Relaxed structures: CrMnAl

In CrMnAl, every Cr atom was replaced by V, Mo or W. Each began in the structure of CrMnAl, and the atoms and the lattice relaxed within its symmetry.

CrMnAl (I4mm), relaxed in LDA (GPAW):
{"group": "I4mm", "cell": {"a": 2.808, "c": 8.651}, "sites": [["Al", "2a", 0, 0, 0.3163], ["Cr", "2a", 0, 0, 0.0005], ["Mn", "2a", 0, 0, 0.6385]]}

CrMnAl (I4mm), relaxed in TM (VASP):
{"group": "I4mm", "cell": {"a": 2.838, "c": 8.71}, "sites": [["Al", "2a", 0, 0, 0.3165], ["Cr", "2a", 0, 0, 0.0003], ["Mn", "2a", 0, 0, 0.6387]]}

CrMnAl (I4mm), relaxed in HISS (our DFT code):
{"group": "I4mm", "cell": {"a": 2.825, "c": 8.677}, "sites": [["Al", "2a", 0, 0, 0.3159], ["Cr", "2a", 0, 0, 0.0034], ["Mn", "2a", 0, 0, 0.6361]]}

VMnAl (I4mm), relaxed in PBEsol (our DFT code):
{"group": "I4mm", "cell": {"a": 2.937, "c": 8.663}, "sites": [["Al", "2a", 0, 0, 0.3137], ["Mn", "2a", 0, 0, 0.6369], ["V", "2a", 0, 0, 0.0048]]}

VMnAl (I4mm), relaxed in LDA (GPAW):
{"group": "I4mm", "cell": {"a": 2.913, "c": 8.593}, "sites": [["Al", "2a", 0, 0, 0.3137], ["Mn", "2a", 0, 0, 0.6367], ["V", "2a", 0, 0, 0.0049]]}

VMnAl (I4mm), relaxed in LAK (VASP):
{"group": "I4mm", "cell": {"a": 2.973, "c": 8.828}, "sites": [["Al", "2a", 0, 0, 0.3123], ["Mn", "2a", 0, 0, 0.6388], ["V", "2a", 0, 0, 0.0043]]}

VMnAl (I4mm), relaxed in TM (VASP):
{"group": "I4mm", "cell": {"a": 2.95, "c": 8.676}, "sites": [["Al", "2a", 0, 0, 0.3131], ["Mn", "2a", 0, 0, 0.6383], ["V", "2a", 0, 0, 0.004]]}

VMnAl (I4mm), relaxed in HSE06 (our DFT code):
{"group": "I4mm", "cell": {"a": 2.917, "c": 8.802}, "sites": [["Al", "2a", 0, 0, 0.3119], ["Mn", "2a", 0, 0, 0.6373], ["V", "2a", 0, 0, 0.0063]]}

VMnAl (I4mm), relaxed in HISS (our DFT code):
{"group": "I4mm", "cell": {"a": 2.899, "c": 8.851}, "sites": [["Al", "2a", 0, 0, 0.3112], ["Mn", "2a", 0, 0, 0.6377], ["V", "2a", 0, 0, 0.0065]]}

MoMnAl (I4mm), relaxed in r2SCAN (our DFT code):
{"group": "I4mm", "cell": {"a": 2.956, "c": 9.167}, "sites": [["Al", "2a", 0, 0, 0.3091], ["Mn", "2a", 0, 0, 0.6459], ["Mo", "2a", 0, 0, 0.0004]]}

MoMnAl (I4mm), relaxed in LDA (GPAW):
{"group": "I4mm", "cell": {"a": 2.916, "c": 9.089}, "sites": [["Al", "2a", 0, 0, 0.3089], ["Mn", "2a", 0, 0, 0.6462], ["Mo", "2a", 0, 0, 0.0003]]}

MoMnAl (I4mm), relaxed in LAK (VASP):
{"group": "I4mm", "cell": {"a": 2.994, "c": 9.239}, "sites": [["Al", "2a", 0, 0, 0.3089], ["Mn", "2a", 0, 0, 0.6464], ["Mo", "2a", 0, 0, 0.0001]]}

MoMnAl (I4mm), relaxed in TM (VASP):
{"group": "I4mm", "cell": {"a": 2.955, "c": 9.108}, "sites": [["Al", "2a", 0, 0, 0.3077], ["Mn", "2a", 0, 0, 0.6486], ["Mo", "2a", 0, 0, 0.9991]]}

MoMnAl (I4mm), relaxed in HSE06 (our DFT code):
{"group": "I4mm", "cell": {"a": 2.941, "c": 9.179}, "sites": [["Al", "2a", 0, 0, 0.3075], ["Mn", "2a", 0, 0, 0.6467], ["Mo", "2a", 0, 0, 0.0012]]}

MoMnAl (I4mm), relaxed in HISS (our DFT code):
{"group": "I4mm", "cell": {"a": 2.939, "c": 9.177}, "sites": [["Al", "2a", 0, 0, 0.3069], ["Mn", "2a", 0, 0, 0.6473], ["Mo", "2a", 0, 0, 0.0013]]}

WMnAl (I4mm), relaxed in PBEsol (our DFT code):
{"group": "I4mm", "cell": {"a": 2.952, "c": 9.151}, "sites": [["Al", "2a", 0, 0, 0.3087], ["Mn", "2a", 0, 0, 0.6467], ["W", "2a", 0, 0, 0]]}

WMnAl (I4mm), relaxed in LDA (GPAW):
{"group": "I4mm", "cell": {"a": 2.928, "c": 9.1}, "sites": [["Al", "2a", 0, 0, 0.3084], ["Mn", "2a", 0, 0, 0.6468], ["W", "2a", 0, 0, 0.0002]]}

WMnAl (I4mm), relaxed in LAK (VASP):
{"group": "I4mm", "cell": {"a": 2.986, "c": 9.222}, "sites": [["Al", "2a", 0, 0, 0.3088], ["Mn", "2a", 0, 0, 0.6463], ["W", "2a", 0, 0, 0.0003]]}

WMnAl (I4mm), relaxed in TM (VASP):
{"group": "I4mm", "cell": {"a": 2.964, "c": 9.098}, "sites": [["Al", "2a", 0, 0, 0.3075], ["Mn", "2a", 0, 0, 0.649], ["W", "2a", 0, 0, 0.9989]]}

WMnAl (I4mm), relaxed in HSE06 (our DFT code):
{"group": "I4mm", "cell": {"a": 2.951, "c": 9.193}, "sites": [["Al", "2a", 0, 0, 0.3068], ["Mn", "2a", 0, 0, 0.6476], ["W", "2a", 0, 0, 0.0009]]}

WMnAl (I4mm), relaxed in HISS (our DFT code):
{"group": "I4mm", "cell": {"a": 2.944, "c": 9.202}, "sites": [["Al", "2a", 0, 0, 0.3061], ["Mn", "2a", 0, 0, 0.6483], ["W", "2a", 0, 0, 0.001]]}

WMnAl (I4mm), held on the lattice of CrMnAl, relaxed in r2SCAN (our DFT code):
{"group": "I4mm", "cell": {"a": 2.843, "c": 8.739}, "sites": [["Al", "2a", 0, 0, 0.3073], ["Mn", "2a", 0, 0, 0.6506], ["W", "2a", 0, 0, 0.9975]]}

WMnAl (I4mm), held on the lattice of CrMnAl, relaxed in PBEsol (our DFT code):
{"group": "I4mm", "cell": {"a": 2.833, "c": 8.716}, "sites": [["Al", "2a", 0, 0, 0.3073], ["Mn", "2a", 0, 0, 0.6508], ["W", "2a", 0, 0, 0.9973]]}

WMnAl (I4mm), held on the lattice of CrMnAl, relaxed in LDA (GPAW):
{"group": "I4mm", "cell": {"a": 2.808, "c": 8.651}, "sites": [["Al", "2a", 0, 0, 0.3071], ["Mn", "2a", 0, 0, 0.651], ["W", "2a", 0, 0, 0.9973]]}

WMnAl (I4mm), held on the lattice of CrMnAl, relaxed in LAK (VASP):
{"group": "I4mm", "cell": {"a": 2.875, "c": 8.799}, "sites": [["Al", "2a", 0, 0, 0.3076], ["Mn", "2a", 0, 0, 0.6499], ["W", "2a", 0, 0, 0.9979]]}

WMnAl (I4mm), held on the lattice of CrMnAl, relaxed in TM (VASP):
{"group": "I4mm", "cell": {"a": 2.838, "c": 8.711}, "sites": [["Al", "2a", 0, 0, 0.3063], ["Mn", "2a", 0, 0, 0.6527], ["W", "2a", 0, 0, 0.9964]]}

WMnAl (I4mm), held on the lattice of CrMnAl, relaxed in HSE06 (our DFT code):
{"group": "I4mm", "cell": {"a": 2.825, "c": 8.718}, "sites": [["Al", "2a", 0, 0, 0.3059], ["Mn", "2a", 0, 0, 0.6513], ["W", "2a", 0, 0, 0.9982]]}

WMnAl (I4mm), held on the lattice of CrMnAl, relaxed in HISS (our DFT code):
{"group": "I4mm", "cell": {"a": 2.825, "c": 8.677}, "sites": [["Al", "2a", 0, 0, 0.3053], ["Mn", "2a", 0, 0, 0.6517], ["W", "2a", 0, 0, 0.9984]]}
